Computed properties of PbGe3Te12 (I4/mmm)

This crystal was modelled from PbTe3 (P4/mmm) by replacing 75% of the Pb by Ge in an ordered pattern.

We optimised the atoms and lattice with plane-wave r2SCAN in VASP, keeping the symmetry. For comparison we relaxed it with PBEsol (VASP), the machine-learned potential PET-MAD-S 1.6 and SG4 (VASP).

Computing times, on virtual CPUs of a shared AMD EPYC server
Method | k-points | One run
r2SCAN (VASP) | 5×5×5 | 3.2 min on 12 CPUs
PBEsol (VASP) | 5×5×5 | 2.6 min on 6 CPUs
SG4 (VASP) | 5×5×5 | 2.2 min on 8 CPUs
PET-MAD-S 1.6 | n/a | under 1 s on 1 CPU
One run is the wall time to compute the 16-atom cell from scratch, at fixed geometry with those k-points, plus any analysis of its bands, orbitals and charges, which differs between methods.

A machine-learned potential finds that this structure, once disturbed, distorts and gains at least 19 meV per atom. SG4 is a GGA for solids, built on the semiclassical atom's expansion to fourth order. The density of states is a broadened average over interpolated bands, and can be 20% or more from the value at the Fermi level itself.

The crystal is tetragonal (I4/mmm). Its primitive cell in extended XYZ format, in Å:
16
Lattice="0 8.8643 0 -8.8643 0 0 4.4321 4.4321 6.2658" pbc="T T T"
Te 0 8.864 3.133
Te -4.432 8.864 3.038
Te 0 4.432 3.228
Te -4.432 4.432 3.133
Te -6.579 2.147 0
Te -2.286 2.147 0
Te -6.579 6.718 0
Te -2.286 6.718 0
Te 2.216 2.216 3.133
Te -2.216 2.216 3.133
Te 2.216 6.648 3.133
Te -2.216 6.648 3.133
Ge 0 0 0
Ge -4.432 0 0
Ge -4.432 4.432 0
Pb 0 4.432 0

Property | r2SCAN | PBEsol | PET-MAD-S 1.6 | SG4
Formation energy (eV/atom) | 0.020 | −0.029 | −0.002 | −0.034
Volume per atom (Å³) | 30.77 | 29.68 | 30.78 | 29.16
Bulk modulus (GPa) | n/a | n/a | 47 | n/a
Density of states within 0.4 eV of E_F (states/eV per atom) | 0.39 | 0.42 | n/a | 0.42

It has no band gap in r2SCAN, and the states at the Fermi level are mainly Te p.

At 0 K, PET-MAD-S 1.6 finds it unstable, with imaginary vibration at the zone centre (down to 97i cm⁻¹).